Relaxed structures: ZnS

Films of ZnS with (110) faces were cut to different thicknesses. Each has the bulk's composition, and bare surfaces. The in-plane lattice was held at the bulk's, and all atoms relaxed.

The (110) surface of ZnS (F-43m), 11.4 Å film, relaxed in PBEsol (GPAW):
12
Lattice="5.3548 0 0 0 3.7864 0 0 0 22.4731" pbc="T T F"
S 4.029 0 6.35
Zn 2.975 1.893 6.943
Zn 5.267 0 8.291
S 1.256 1.893 8.424
S 3.953 0 10.25
Zn 2.603 1.893 10.335
Zn 5.28 0 12.138
S 1.275 1.893 12.223
S 3.933 0 14.049
Zn 2.589 1.893 14.182
Zn 0.297 0 15.53
S 1.351 1.893 16.123

The (110) surface of ZnS (F-43m), 15.2 Å film, relaxed in PBEsol (GPAW):
16
Lattice="5.3548 0 0 0 3.7864 0 0 0 26.2623" pbc="T T F"
S 4.049 0 6.351
Zn 2.993 1.893 6.938
Zn 5.283 0 8.296
S 1.273 1.893 8.417
S 3.973 0 10.258
Zn 2.624 1.893 10.321
Zn 5.297 0 12.159
S 1.283 1.893 12.201
S 3.961 0 14.061
Zn 2.619 1.893 14.103
Zn 5.302 0 15.941
S 1.296 1.893 16.005
S 3.95 0 17.845
Zn 2.605 1.893 17.966
Zn 0.315 0 19.324
S 1.371 1.893 19.911
